Computed properties of SnSiO3 (R32)

This crystal was derived from ZnSiO3 (R32; itself made from Ga2O3 by substitution) by replacing Zn by Sn.

How was it computed?
PBEsol: plane-wave DFT (VASP), gave the structure
MACE-MPA-0: machine-learned potential, relaxed for itself

Computing times, on virtual CPUs of a shared server
Method | k-points | One run
PBEsol (VASP) | 7×7×7 | 2.6 min on 1 CPU
r2SCAN (VASP) | 7×7×7 | 7 min on 2 CPUs
MACE-MPA-0 | n/a | under 1 s on 1 CPU
One run is the wall time to compute the 10-atom cell from scratch, at fixed geometry with those k-points, plus any analysis of its bands, orbitals and charges, which differs between methods.

A machine-learned potential finds that this structure, once disturbed, distorts and gains at least 472 meV per atom.

Where are the atoms?
The crystal is trigonal, R32 (No. 155, hexagonal axes), with a = 5.390 Å, c = 13.374 Å. Its sites are O 9d (0, 0.7576, 0), 9e (0, 0.4378, 1/2); Si 6c (0, 0, 0.1044); Sn 6c (0, 0, 0.3919). Si has 6 O at 1.80 to 1.91 Å; Sn has 3 O at 2.23 Å.

What does the calculation predict?
Formation energy (eV/atom): PBEsol gives −1.769, MACE-MPA-0 gives −1.775
Volume per atom (Å³): PBEsol gives 11.22, MACE-MPA-0 gives 11.50

It has no band gap in PBEsol.

What is known of its stability?
At 0 K, MACE-MPA-0 finds it unstable, with imaginary vibration at the zone centre (down to 65i cm⁻¹).